CoAg2Cu3Sn6 (P3m1)

This crystal was derived from CoAu2Cu3Sn6 (P3m1; itself made from SnCu by substitution) by replacing Au by Ag.

r2SCAN: meta-GGA DFT (VASP), gave the structure
HSE06: hybrid DFT (VASP), at the r2SCAN geometry
PBEsol: plane-wave DFT (VASP), relaxed for itself

Computing times, on virtual CPUs of a shared Intel Xeon server
Method | k-points | One run
r2SCAN (VASP) | 8×8×2 | not given
r2SCAN (GPAW) | 8×8×2 | 14 min on 8 CPUs
PBEsol (VASP) | 8×8×2 | not given
SCAN (VASP) | 8×8×2 | not given
v2-sregTM (VASP) | 8×8×2 | not given
HSE06 (VASP) | 8×8×2 | not given
One run is the wall time to compute the 12-atom cell from scratch, at fixed geometry with those k-points, plus any analysis of its bands, orbitals and charges, which differs between methods. HSE06 (VASP) takes its exact exchange from every second k-point along each axis.

The properties listed below are for a state with no moment on Co. HSE06 tends to make a metal's bands too wide and its moments too large, so a GGA is often nearer to measurement. The density of states is a broadened average over interpolated bands, and can be 20% or more from the value at the Fermi level itself.

data_CoAg2Cu3Sn6
_symmetry_space_group_name_H-M 'P3m1'
_symmetry_Int_Tables_number 156
_cell_length_a 4.136
_cell_length_b 4.136
_cell_length_c 15.945
_cell_angle_alpha 90
_cell_angle_beta 90
_cell_angle_gamma 120
loop_
_atom_site_label
_atom_site_fract_x
_atom_site_fract_y
_atom_site_fract_z
Co1 0 0 0.9908
Cu1 0 0 0.3328
Cu2 0 0 0.6771
Cu3 0 0 0.8359
Sn1 0.3333 0.6667 0.0542
Sn2 0.6667 0.3333 0.2586
Sn3 0.3333 0.6667 0.4056
Sn4 0.6667 0.3333 0.6043
Sn5 0.3333 0.6667 0.7545
Sn6 0.6667 0.3333 0.9216
Ag1 0 0 0.1593
Ag2 0 0 0.5054

Method | Formation energy (eV/atom) | Volume per atom (Å³) | Density of states within 0.4 eV of E_F (states/eV per atom)
r2SCAN | 0.062 | 19.68 | 0.41
HSE06 | n/a | n/a | 0.32
PBEsol | −0.044 | 19.21 | 0.43

It has no band gap in r2SCAN. It has none in HSE06 either.

At 0 K, the machine-learned potential MACE-MPA-0 finds no imaginary vibration in a supercell of 48 atoms. In r2SCAN it is unstable against its elements.